Relaxed structures: Pt2Al3

Hydrostatic pressure was applied to Pt2Al3. The atoms and the lattice relaxed at each pressure.

Pt2Al3 (P-3m1), at 5 GPa, relaxed in PBEsol (our DFT code):
{"group": "P-3m1", "cell": {"a": 4.162, "c": 5.141}, "sites": [["Al", "1a", 0, 0, 0], ["Al", "2d", "1/3", "2/3", 0.6456], ["Pt", "2d", "1/3", "2/3", 0.1643]]}

Pt2Al3 (P-3m1), at 5 GPa, relaxed in PBE (VASP):
{"group": "P-3m1", "cell": {"a": 4.194, "c": 5.186}, "sites": [["Al", "1a", 0, 0, 0], ["Al", "2d", "1/3", "2/3", 0.6459], ["Pt", "2d", "1/3", "2/3", 0.1665]]}

Pt2Al3 (P-3m1), at 10 GPa, relaxed in PBEsol (our DFT code):
{"group": "P-3m1", "cell": {"a": 4.126, "c": 5.102}, "sites": [["Al", "1a", 0, 0, 0], ["Al", "2d", "1/3", "2/3", 0.645], ["Pt", "2d", "1/3", "2/3", 0.1643]]}

Pt2Al3 (P-3m1), at 10 GPa, relaxed in PBE (VASP):
{"group": "P-3m1", "cell": {"a": 4.155, "c": 5.144}, "sites": [["Al", "1a", 0, 0, 0], ["Al", "2d", "1/3", "2/3", 0.6453], ["Pt", "2d", "1/3", "2/3", 0.1662]]}

Pt2Al3 (P-3m1), at 20 GPa, relaxed in PBEsol (our DFT code):
{"group": "P-3m1", "cell": {"a": 4.063, "c": 5.037}, "sites": [["Al", "1a", 0, 0, 0], ["Al", "2d", "1/3", "2/3", 0.6441], ["Pt", "2d", "1/3", "2/3", 0.1643]]}

Pt2Al3 (P-3m1), at 20 GPa, relaxed in PBE (VASP):
{"group": "P-3m1", "cell": {"a": 4.089, "c": 5.074}, "sites": [["Al", "1a", 0, 0, 0], ["Al", "2d", "1/3", "2/3", 0.6443], ["Pt", "2d", "1/3", "2/3", 0.166]]}

Pt2Al3 (P-3m1), at 20 GPa, relaxed in r2SCAN (our DFT code):
{"group": "P-3m1", "cell": {"a": 4.07, "c": 5.046}, "sites": [["Al", "1a", 0, 0, 0], ["Al", "2d", "1/3", "2/3", 0.6449], ["Pt", "2d", "1/3", "2/3", 0.1657]]}
